Nb3WCo8Al4 (Pm-3m)

This crystal was derived from TiCo2Al (Fm-3m) by replacing 75% of the Ti by Nb in an ordered pattern, then replacing Ti by W.

The geometry is from PBEsol (VASP, 450 eV cutoff) under symmetry constraints. Single-point runs followed with r2SCAN (VASP) and SCAN+rVV10 (VASP). Values from the machine-learned potential MACE-MPA-0 follow a separate relaxation.

Computing times, on virtual CPUs of a shared Intel Xeon server
Method | k-points | One run
PBEsol (VASP) | 6×6×6 | not given
r2SCAN (VASP) | 6×6×6 | not given
SCAN+rVV10 (VASP) | 6×6×6 | not given
MACE-MPA-0 | n/a | under 1 s on 1 CPU
PBEsol+DMFT (w2dynamics) | 6×6×6 | 12 min on 8 CPUs
One run is the wall time to compute the 16-atom cell from scratch, at fixed geometry with those k-points, plus any analysis of its bands, orbitals and charges, which differs between methods. DMFT's k-points and times are for primitive cells, which can have fewer atoms, and one run covers its bands and all the iterations of its loop.

SCAN+rVV10 is the meta-GGA SCAN with nonlocal correlation for dispersion forces. The density of states is a broadened average over interpolated bands, and can be 20% or more from the value at the Fermi level itself. Bulk Nb3WCo8Al4 was computed with parallel spins. At its relaxed geometry under PBEsol, one antiparallel start ends about 75 meV per magnetic atom higher, and no other order was tried.

Property | Method and value
Formation energy (eV/atom) | PBEsol gives −0.385, MACE-MPA-0 gives −0.353
Spin moment per atom (μB) | PBEsol gives 0.51, r2SCAN gives 0.56, SCAN+rVV10 gives 0.56
Volume per atom (Å³) | PBEsol gives 12.66, MACE-MPA-0 gives 12.88
Bulk modulus (GPa) | MACE-MPA-0 gives 217
Density of states within 0.4 eV of E_F (states/eV per atom) | PBEsol gives 0.68, r2SCAN gives 0.20, SCAN+rVV10 gives 0.19

It has no band gap in PBEsol, and the states at the Fermi level are mainly Co d. Dynamical mean-field theory (PBEsol+DMFT in w2dynamics; U = 7.3 eV and J = 0.88 eV on Co d; U = 3 eV and J = 0.48 eV on Nb d) describes the paramagnet at 600 K. Such results depend on U and J. The paramagnet is a metal whose quasiparticles are damped, so its mass enhancement is rough. It has a mass enhancement of 2.0 and no large unscreened d moment.

At 0 K, MACE-MPA-0 finds no imaginary vibration at the zone centre.

data_Nb3WCo8Al4
_symmetry_space_group_name_H-M 'Pm-3m'
_symmetry_Int_Tables_number 221
_cell_length_a 5.873
_cell_length_b 5.873
_cell_length_c 5.873
_cell_angle_alpha 90
_cell_angle_beta 90
_cell_angle_gamma 90
loop_
_atom_site_label
_atom_site_fract_x
_atom_site_fract_y
_atom_site_fract_z
Al1 0 0.5 0.5
Al2 0 0 0
Nb1 0 0 0.5
W1 0.5 0.5 0.5
Co1 0.2533 0.2533 0.2533